Relaxed structures: AgTlSe

In AgTlSe, every Tl atom was replaced by Na or Au. Each began in the structure of AgTlSe, and the atoms and the lattice relaxed within its symmetry.

AgAuSe (Pnma), held on the lattice of AgTlSe, relaxed in PBE (VASP):
{"group": "Pnma", "cell": {"a": 8.468, "b": 4.694, "c": 7.667}, "sites": [["Ag", "4c", 0.0018, 0.25, 0.2498], ["Au", "4c", 0.2465, 0.75, 0.1921], ["Se", "4c", 0.2479, 0.75, 0.5623]]}
